Relaxed structures: CaGa2Sn

In CaGa2Sn, one Sn atom in 8 was replaced by Mg, Ge or Bi. All runs used one cell of 32 atoms, in which the atoms and the lattice relaxed.

CaGa2Sn (Pnma), relaxed in r2SCAN:
{"group": "Pnma", "cell": {"a": 7.256, "b": 4.61, "c": 11.305}, "sites": [["Ca", "4c", 0.138, 0.25, 0.139], ["Ga", "4c", 0.0292, 0.25, 0.6618], ["Ga", "4c", 0.1612, 0.25, 0.8624], ["Sn", "4c", 0.1587, 0.25, 0.4331]]}

CaGa2Sn (Pnma), relaxed in PBEsol:
{"group": "Pnma", "cell": {"a": 7.118, "b": 4.586, "c": 11.249}, "sites": [["Ca", "4c", 0.1498, 0.25, 0.1443], ["Ga", "4c", 0.0217, 0.25, 0.6652], ["Ga", "4c", 0.1471, 0.25, 0.8698], ["Sn", "4c", 0.1636, 0.25, 0.4372]]}

CaGa2Sn (Pnma), relaxed in r2SCAN+D3(BJ):
{"group": "Pnma", "cell": {"a": 7.19, "b": 4.572, "c": 11.239}, "sites": [["Ca", "4c", 0.141, 0.25, 0.14], ["Ga", "4c", 0.0276, 0.25, 0.6621], ["Ga", "4c", 0.1572, 0.25, 0.8635], ["Sn", "4c", 0.1614, 0.25, 0.4339]]}

CaGa2Sn (Pnma), relaxed in HSE06:
{"group": "Pnma", "cell": {"a": 7.278, "b": 4.638, "c": 11.37}, "sites": [["Ca", "4c", 0.1381, 0.75, 0.1396], ["Ga", "4c", 0.0298, 0.75, 0.6624], ["Ga", "4c", 0.162, 0.75, 0.8642], ["Sn", "4c", 0.1556, 0.75, 0.4336]]}

CaGa2Sn (Pnma), relaxed in HISS:
{"group": "Pnma", "cell": {"a": 7.296, "b": 4.619, "c": 11.307}, "sites": [["Ca", "4c", 0.1331, 0.25, 0.1377], ["Ga", "4c", 0.0324, 0.25, 0.6611], ["Ga", "4c", 0.1691, 0.25, 0.861], ["Sn", "4c", 0.1539, 0.25, 0.4327]]}

Mg substituting for Sn in CaGa2Sn (Pnma), 1 in 8, relaxed in r2SCAN:
32
Lattice="-7.3278 4.4684 -0.0138 7.3278 4.4684 0.0138 -0.022 -4.4684 -11.424" pbc="T T T"
Sn -4.811 -1.171 -10.711
Sn 2.517 -1.064 -10.697
Ga -6.159 1.117 -9.873
Ca -1.035 -1.107 -9.845
Ga 1.175 1.117 -9.79
Ca -1.035 3.342 -9.845
Ga -3.46 1.117 -9.617
Ga 3.965 1.117 -9.536
Ga 0.159 1.117 -7.56
Ga 0.173 5.586 -7.586
Ca 2.596 -1.12 -7.3
Ga -2.542 1.117 -7.324
Ca 2.596 3.354 -7.3
Ga 4.749 1.117 -7.212
Sn -1.236 -1.128 -6.437
Sn -1.236 3.362 -6.437
Sn 1.142 1.117 -4.98
Sn 1.226 5.586 -5.006
Ca -2.65 1.117 -4.107
Ga 2.478 3.326 -4.105
Ga -4.85 3.377 -4.119
Ca -2.658 5.586 -4.096
Ga -0.222 -1.157 -3.851
Ga -0.222 3.392 -3.851
Ga -3.833 3.253 -1.885
Ga 3.495 3.449 -1.871
Ca 1.087 1.117 -1.598
Ga -1.219 3.255 -1.608
Ga 6.109 3.447 -1.594
Ca 0.966 5.586 -1.614
Sn -2.421 5.586 -0.792
Mg 4.805 5.586 -0.638

Mg substituting for Sn in CaGa2Sn (Pnma), 1 in 8, relaxed in PBEsol:
32
Lattice="-7.202 4.4477 -0.0128 7.202 4.4477 0.0128 -0.0201 -4.4477 -11.358" pbc="T T T"
Sn -4.755 -1.157 -10.688
Sn 2.447 -1.067 -10.676
Ga -6.163 1.112 -9.906
Ga 1.079 1.112 -9.807
Ca -1.093 -1.083 -9.729
Ca -1.093 3.307 -9.729
Ga -3.458 1.112 -9.52
Ga 3.854 1.112 -9.438
Ga 0.103 1.112 -7.55
Ga 0.099 5.56 -7.585
Ca 2.461 -1.125 -7.324
Ca 2.461 3.349 -7.324
Ga -2.593 1.112 -7.2
Ga 4.544 1.112 -7.074
Sn -1.25 -1.127 -6.358
Sn -1.25 3.351 -6.358
Sn 1.164 1.112 -4.998
Sn 1.239 5.56 -5.023
Ga 2.539 3.312 -4.163
Ga -4.663 3.359 -4.176
Ca -2.511 1.112 -4.031
Ca -2.522 5.56 -4.005
Ga -0.159 -1.152 -3.799
Ga -0.159 3.376 -3.799
Ga -3.712 3.231 -1.903
Ga 3.49 3.441 -1.89
Ca 1.157 1.112 -1.657
Ca 1.018 5.56 -1.649
Ga -1.107 3.241 -1.529
Ga 6.095 3.431 -1.516
Sn -2.352 5.56 -0.743
Mg 4.769 5.56 -0.583

Mg substituting for Sn in CaGa2Sn (Pnma), 1 in 8, relaxed in HSE06:
32
Lattice="-7.3577 4.4925 -0.012 7.3577 4.4925 0.012 -0.0192 -4.4925 -11.4834" pbc="T T T"
Sn -4.821 -1.175 -10.769
Sn 2.537 -1.072 -10.757
Ca -1.041 -1.114 -9.895
Ga -6.185 1.123 -9.941
Ga 1.182 1.123 -9.858
Ca -1.041 3.36 -9.895
Ga -3.47 1.123 -9.662
Ga 3.985 1.123 -9.577
Ga 0.163 1.123 -7.6
Ga 0.172 5.616 -7.628
Ca 2.602 -1.131 -7.345
Ga -2.553 1.123 -7.34
Ca 2.602 3.377 -7.345
Ga 4.755 1.123 -7.219
Sn -1.227 -1.138 -6.469
Sn -1.227 3.384 -6.469
Sn 1.135 1.123 -5.011
Sn 1.222 5.616 -5.037
Ga -4.863 3.396 -4.162
Ca -2.652 1.123 -4.121
Ga 2.495 3.343 -4.15
Ca -2.661 5.616 -4.103
Ga -0.223 -1.166 -3.875
Ga -0.223 3.412 -3.875
Ga -3.852 3.269 -1.895
Ga 3.506 3.469 -1.883
Ca 1.101 1.123 -1.616
Ga -1.222 3.279 -1.605
Ga 6.136 3.46 -1.593
Ca 0.968 5.616 -1.627
Sn -2.444 5.616 -0.788
Mg 4.834 5.616 -0.63

Mg substituting for Sn in CaGa2Sn (Pnma), 1 in 8, relaxed in HISS:
32
Lattice="-7.3617 4.473 -0.0115 7.3617 4.473 0.0115 -0.0185 -4.473 -11.425" pbc="T T T"
Sn -4.807 -1.173 -10.7
Sn 2.555 -1.064 -10.688
Ca -1.009 -1.118 -9.87
Ga -6.141 1.118 -9.859
Ca -1.009 3.354 -9.87
Ga 1.219 1.118 -9.781
Ga -3.449 1.118 -9.625
Ga 4.002 1.118 -9.534
Ga 0.2 5.591 -7.578
Ga 0.189 1.118 -7.548
Ca 2.645 -1.123 -7.28
Ga -2.508 1.118 -7.333
Ca 2.645 3.36 -7.28
Ga 4.811 1.118 -7.212
Sn -1.209 -1.13 -6.451
Sn -1.209 3.367 -6.451
Sn 1.125 1.118 -4.973
Sn 1.206 5.591 -5
Ca -2.694 1.118 -4.115
Ga 2.447 3.331 -4.092
Ga -4.914 3.379 -4.104
Ca -2.702 5.591 -4.103
Ga -0.247 -1.161 -3.873
Ga -0.247 3.397 -3.873
Ga -3.876 3.263 -1.871
Ga 3.486 3.447 -1.859
Ca 1.059 1.118 -1.586
Ga -1.266 3.272 -1.633
Ga 6.095 3.438 -1.621
Ca 0.938 5.591 -1.605
Sn -2.46 5.591 -0.795
Mg 4.827 5.591 -0.639

Ge substituting for Sn in CaGa2Sn (Pnma), 1 in 8, relaxed in r2SCAN:
32
Lattice="-7.2584 4.5691 -0.0111 7.2584 4.5691 0.0111 -0.0177 -4.5691 -11.2628" pbc="T T T"
Sn -4.785 -1.148 -10.517
Sn 2.474 -1.136 -10.506
Ca -1.013 -1.147 -9.711
Ga -6.095 1.142 -9.716
Ga 1.157 1.142 -9.708
Ca -1.013 3.432 -9.711
Ga 3.898 1.142 -9.578
Ga -3.404 1.142 -9.465
Ga 0.206 1.142 -7.444
Ga 0.21 5.711 -7.443
Ga 4.78 1.142 -7.257
Ca 2.616 -1.135 -7.189
Ga -2.485 1.142 -7.178
Ca 2.616 3.42 -7.189
Sn -1.174 -1.144 -6.381
Sn -1.174 3.429 -6.381
Sn 1.159 1.142 -4.864
Sn 1.152 5.711 -4.866
Ga -4.803 3.419 -4.063
Ga 2.456 3.435 -4.052
Ca -2.641 5.711 -4.095
Ca -2.628 1.142 -4.005
Ga -0.23 -1.137 -3.783
Ga -0.23 3.421 -3.783
Ga -3.828 3.352 -1.804
Ga 3.43 3.502 -1.793
Ca 0.948 5.711 -1.55
Ca 1.004 1.142 -1.548
Ga -1.216 3.332 -1.522
Ga 6.043 3.521 -1.511
Sn -2.478 5.711 -0.794
Ge 4.766 5.711 -0.795

Ge substituting for Sn in CaGa2Sn (Pnma), 1 in 8, relaxed in PBEsol:
32
Lattice="-7.1254 4.5462 -0.0114 7.1254 4.5462 0.0114 -0.0179 -4.5462 -11.2069" pbc="T T T"
Sn -4.725 -1.14 -10.509
Sn 2.401 -1.133 -10.497
Ga -6.076 1.137 -9.748
Ga 1.049 1.137 -9.73
Ca -1.068 -1.142 -9.605
Ca -1.068 3.415 -9.605
Ga 3.781 1.137 -9.488
Ga -3.386 1.137 -9.381
Ga 0.143 1.137 -7.444
Ga 0.161 5.683 -7.442
Ca 2.488 -1.122 -7.212
Ca 2.488 3.395 -7.212
Ga -2.542 1.137 -7.059
Ga 4.605 1.137 -7.144
Sn -1.183 -1.138 -6.304
Sn -1.183 3.411 -6.304
Sn 1.156 1.137 -4.884
Sn 1.165 5.683 -4.886
Ga -4.623 3.405 -4.125
Ga 2.503 3.414 -4.114
Ca -2.517 5.683 -4.024
Ca -2.501 1.137 -3.933
Ga -0.176 -1.137 -3.726
Ga -0.176 3.41 -3.726
Ga -3.712 3.345 -1.835
Ga 3.413 3.475 -1.824
Ca 1.079 1.137 -1.601
Ca 1.007 5.683 -1.593
Ga -1.104 3.305 -1.436
Ga 6.021 3.515 -1.424
Ge 4.681 5.683 -0.751
Sn -2.387 5.683 -0.747

Ge substituting for Sn in CaGa2Sn (Pnma), 1 in 8, relaxed in HSE06:
32
Lattice="-7.2818 4.599 -0.0122 7.2818 4.599 0.0122 -0.0194 -4.599 -11.3249" pbc="T T T"
Sn -4.775 -1.154 -10.583
Sn 2.506 -1.145 -10.571
Ca -1.01 -1.154 -9.753
Ga -6.104 1.15 -9.788
Ga 1.17 1.15 -9.779
Ca -1.01 3.453 -9.753
Ga 3.912 1.15 -9.618
Ga -3.406 1.15 -9.509
Ga 0.21 1.15 -7.492
Ga 0.214 5.749 -7.489
Ga 4.805 1.15 -7.274
Ca 2.626 -1.142 -7.235
Ga -2.484 1.15 -7.195
Ca 2.626 3.442 -7.235
Sn -1.151 -1.152 -6.409
Sn -1.151 3.451 -6.409
Sn 1.135 1.15 -4.899
Sn 1.126 5.749 -4.898
Ga -4.83 3.441 -4.11
Ga 2.452 3.457 -4.098
Ca -2.654 5.749 -4.114
Ca -2.642 1.15 -4.026
Ga -0.237 -1.143 -3.799
Ga -0.237 3.443 -3.799
Ga -3.85 3.377 -1.826
Ga 3.432 3.521 -1.814
Ca 1.011 1.15 -1.567
Ca 0.946 5.749 -1.565
Ga -1.227 3.351 -1.509
Ga 6.055 3.548 -1.497
Sn -2.508 5.749 -0.793
Ge 4.738 5.749 -0.792

Ge substituting for Sn in CaGa2Sn (Pnma), 1 in 8, relaxed in HISS:
32
Lattice="-7.29 4.5853 -0.0099 7.29 4.5853 0.0099 -0.0159 -4.5853 -11.2535" pbc="T T T"
Sn -4.768 -1.151 -10.504
Sn 2.522 -1.142 -10.494
Ca -0.976 -1.146 -9.713
Ga -6.064 1.146 -9.693
Ga 1.225 1.146 -9.683
Ca -0.976 3.439 -9.713
Ga 3.936 1.146 -9.574
Ga -3.393 1.146 -9.462
Ga 0.232 1.146 -7.429
Ga 0.235 5.732 -7.429
Ga 4.863 1.146 -7.262
Ca 2.667 -1.14 -7.169
Ga -2.433 1.146 -7.183
Ca 2.667 3.432 -7.169
Sn -1.135 -1.148 -6.381
Sn -1.135 3.441 -6.381
Sn 1.131 1.146 -4.856
Sn 1.112 5.732 -4.855
Ca -2.688 5.732 -4.106
Ca -2.677 1.146 -4.018
Ga -4.884 3.428 -4.049
Ga 2.406 3.45 -4.04
Ga -0.254 -1.136 -3.79
Ga -0.254 3.428 -3.79
Ga -3.872 3.364 -1.799
Ga 3.418 3.514 -1.79
Ca 0.971 1.146 -1.536
Ga -1.275 3.345 -1.534
Ga 6.015 3.533 -1.525
Ca 0.913 5.732 -1.536
Sn -2.527 5.732 -0.798
Ge 4.744 5.732 -0.795

Bi substituting for Sn in CaGa2Sn (Pnma), 1 in 8, relaxed in r2SCAN:
32
Lattice="-7.2311 4.6621 0.0028 7.2311 4.6621 -0.0028 0.0045 -4.6621 -11.3287" pbc="T T T"
Sn -4.779 -1.152 -10.566
Sn 2.452 -1.179 -10.569
Ga -6.099 1.166 -9.779
Ga 1.146 1.166 -9.785
Ca -1.01 -1.153 -9.742
Ca -1.01 3.484 -9.742
Ga -3.418 1.166 -9.483
Ga 3.762 1.166 -9.411
Ga 0.218 1.166 -7.498
Ga 0.229 5.828 -7.488
Ca 2.614 -1.173 -7.229
Ga -2.448 1.166 -7.224
Ga 4.805 1.166 -7.198
Ca 2.614 3.504 -7.229
Sn -1.134 -1.161 -6.431
Sn -1.134 3.492 -6.431
Sn 1.146 1.166 -4.906
Sn 1.173 5.828 -4.897
Ca -2.603 1.166 -4.13
Ga -4.767 3.505 -4.109
Ga 2.464 3.488 -4.111
Ca -2.594 5.828 -4.083
Ga -0.201 -1.177 -3.851
Ga -0.201 3.508 -3.851
Ga 3.402 3.353 -1.837
Ga -3.829 3.64 -1.834
Ca 0.961 1.166 -1.589
Ga 6.085 3.422 -1.581
Ga -1.146 3.571 -1.578
Ca 1.051 5.828 -1.587
Bi 4.744 5.828 -0.797
Sn -2.423 5.828 -0.714

Bi substituting for Sn in CaGa2Sn (Pnma), 1 in 8, relaxed in PBEsol:
32
Lattice="-7.0878 4.6355 0.0012 7.0878 4.6355 -0.0012 0.0019 -4.6355 -11.2734" pbc="T T T"
Sn -4.721 -1.152 -10.561
Sn 2.367 -1.166 -10.562
Ga -6.08 1.159 -9.814
Ga 1.006 1.159 -9.831
Ca -1.084 -1.151 -9.628
Ca -1.084 3.468 -9.628
Ga -3.412 1.159 -9.4
Ga 3.622 1.159 -9.323
Ga 0.17 1.159 -7.502
Ga 0.161 5.794 -7.492
Ca 2.477 -1.175 -7.256
Ca 2.477 3.493 -7.256
Ga -2.493 1.159 -7.113
Ga 4.597 1.159 -7.07
Sn -1.148 -1.154 -6.353
Sn -1.148 3.472 -6.353
Sn 1.17 1.159 -4.93
Sn 1.17 5.794 -4.921
Ga -4.569 3.479 -4.176
Ga 2.519 3.474 -4.177
Ca -2.469 1.159 -4.05
Ca -2.454 5.794 -3.997
Ga -0.143 -1.16 -3.792
Ga -0.143 3.478 -3.792
Ga 3.388 3.35 -1.868
Ga -3.699 3.603 -1.867
Ca 1.123 5.794 -1.651
Ca 1.032 1.159 -1.641
Ga 6.075 3.405 -1.481
Ga -1.012 3.548 -1.479
Sn -2.355 5.794 -0.668
Bi 4.69 5.794 -0.74

Bi substituting for Sn in CaGa2Sn (Pnma), 1 in 8, relaxed in r2SCAN+D3(BJ):
32
Lattice="-7.1616 4.6273 0.0026 7.1616 4.6273 -0.0026 0.004 -4.6273 -11.2547" pbc="T T T"
Sn 2.413 -1.169 -10.508
Sn -4.749 -1.145 -10.506
Ca -1.022 -1.149 -9.666
Ga -6.062 1.157 -9.727
Ga 1.106 1.157 -9.737
Ca -1.022 3.462 -9.666
Ga -3.396 1.157 -9.417
Ga 3.712 1.157 -9.345
Ga 0.208 1.157 -7.454
Ga 0.214 5.784 -7.443
Ca 2.57 -1.166 -7.194
Ga -2.448 1.157 -7.164
Ca 2.57 3.48 -7.194
Ga 4.731 1.157 -7.137
Sn -1.139 -1.152 -6.38
Sn -1.139 3.466 -6.38
Sn 1.156 1.157 -4.883
Sn 1.175 5.784 -4.874
Ca -2.559 1.157 -4.09
Ga -4.695 3.477 -4.095
Ga 2.467 3.464 -4.098
Ca -2.549 5.784 -4.044
Ga -0.188 -1.165 -3.822
Ga -0.188 3.479 -3.822
Ga 3.379 3.328 -1.828
Ga -3.783 3.613 -1.825
Ca 0.969 1.157 -1.589
Ga 6.052 3.398 -1.557
Ga -1.11 3.543 -1.554
Ca 1.063 5.784 -1.591
Bi 4.71 5.784 -0.782
Sn -2.383 5.784 -0.7

Bi substituting for Sn in CaGa2Sn (Pnma), 1 in 8, relaxed in HSE06:
32
Lattice="-7.2487 4.6856 0.0031 7.2487 4.6856 -0.0031 0.0049 -4.6856 -11.3955" pbc="T T T"
Sn -4.775 -1.159 -10.634
Sn 2.474 -1.183 -10.638
Ga -6.114 1.171 -9.855
Ga 1.14 1.171 -9.87
Ca -1.018 -1.164 -9.79
Ca -1.018 3.506 -9.79
Ga -3.422 1.171 -9.536
Ga 3.775 1.171 -9.468
Ga 0.227 1.171 -7.55
Ga 0.232 5.857 -7.537
Ca 2.62 -1.18 -7.278
Ga -2.45 1.171 -7.25
Ca 2.62 3.523 -7.278
Ga 4.817 1.171 -7.226
Sn -1.118 -1.166 -6.46
Sn -1.118 3.509 -6.46
Sn 1.129 1.171 -4.941
Sn 1.156 5.857 -4.934
Ca -2.607 1.171 -4.15
Ga -4.778 3.523 -4.151
Ga 2.47 3.506 -4.154
Ca -2.598 5.857 -4.101
Ga -0.205 -1.182 -3.865
Ga -0.205 3.525 -3.865
Ga 3.409 3.375 -1.851
Ga -3.84 3.654 -1.848
Ca 0.965 1.171 -1.603
Ga 6.103 3.442 -1.564
Ga -1.146 3.587 -1.561
Ca 1.06 5.857 -1.609
Bi 4.74 5.857 -0.799
Sn -2.446 5.857 -0.713

Bi substituting for Sn in CaGa2Sn (Pnma), 1 in 8, relaxed in HISS:
32
Lattice="-7.2654 4.6707 0.0034 7.2654 4.6707 -0.0034 0.0054 -4.6707 -11.3288" pbc="T T T"
Sn -4.774 -1.153 -10.562
Sn 2.491 -1.183 -10.565
Ca -0.979 -1.156 -9.757
Ga -6.077 1.168 -9.761
Ga 1.201 1.168 -9.772
Ca -0.979 3.491 -9.757
Ga -3.408 1.168 -9.493
Ga 3.809 1.168 -9.431
Ga 0.244 1.168 -7.491
Ga 0.254 5.838 -7.478
Ca 2.662 -1.175 -7.213
Ga -2.406 1.168 -7.242
Ga 4.88 1.168 -7.223
Ca 2.662 3.511 -7.213
Sn -1.108 -1.163 -6.433
Sn -1.108 3.499 -6.433
Sn 1.114 1.168 -4.9
Sn 1.152 5.838 -4.892
Ca -2.649 1.168 -4.148
Ga -4.841 3.515 -4.09
Ga 2.424 3.491 -4.093
Ca -2.641 5.838 -4.102
Ga -0.224 -1.183 -3.856
Ga -0.224 3.518 -3.856
Ga 3.398 3.355 -1.825
Ga -3.867 3.651 -1.821
Ca 0.925 1.168 -1.571
Ga 6.061 3.427 -1.594
Ga -1.205 3.579 -1.59
Ca 1.021 5.838 -1.573
Bi 4.737 5.838 -0.807
Sn -2.457 5.838 -0.718
